Orthorhombic CrGaS2Cl2 from first principles

This crystal was derived from CrGaS2Br2 (Pmm2; itself made from CrSBr by substitution) by replacing Br by Cl.

How was it computed?
The geometry is from rev-vdW-DF2 (VASP, 500 eV cutoff) under symmetry constraints. Single-point runs followed with the hybrid HSEsol (VASP) and LDA (GPAW).

Computing times, on virtual CPUs of a shared server
Method | k-points | One run
rev-vdW-DF2 (VASP) | 7×5×3 | not given
LDA (GPAW) | 7×5×3 | 64 s on 2 CPUs
HSEsol (VASP) | 4×3×2 | not given
One run is the wall time to compute the 6-atom cell from scratch, at fixed geometry with those k-points, plus any analysis of its bands, orbitals and charges, which differs between methods.

The formation energy's elemental references include the S8 molecule. Bulk CrGaS2Cl2 was computed with parallel spins. At its relaxed geometry under rev-vdW-DF2, one antiparallel start ends within 15 meV per magnetic atom, so the true order is left open.

What does the calculation predict?
Method | Band gap (eV) | Formation energy (eV/atom) | Spin moment per atom (μB) | Volume per atom (Å³)
rev-vdW-DF2 | 0.23 | −0.942 | 0.50 | 20.26
HSEsol | 1.36 | n/a | 0.50 | n/a
LDA | 0.06 | n/a | 0.50 | n/a

The rev-vdW-DF2 gap is so narrow that the bands may be crossed or inverted.

Where are the atoms?
The crystal is orthorhombic (Pmm2). Its primitive cell in extended XYZ format, in Å:
6
Lattice="3.4477 0 0 0 4.8396 0 0 0 7.2846" pbc="T T T"
S 1.724 2.42 6.668
S 0 0 0.673
Cr 0 2.42 1.024
Ga 1.724 0 6.265
Cl 0 0 4.585
Cl 1.724 2.42 2.639

Cr has 2 Cl at 2.36 and 4 S at 2.38 to 2.45 Å; Ga has 2 Cl at 2.41 and 4 S at 2.42 to 2.45 Å.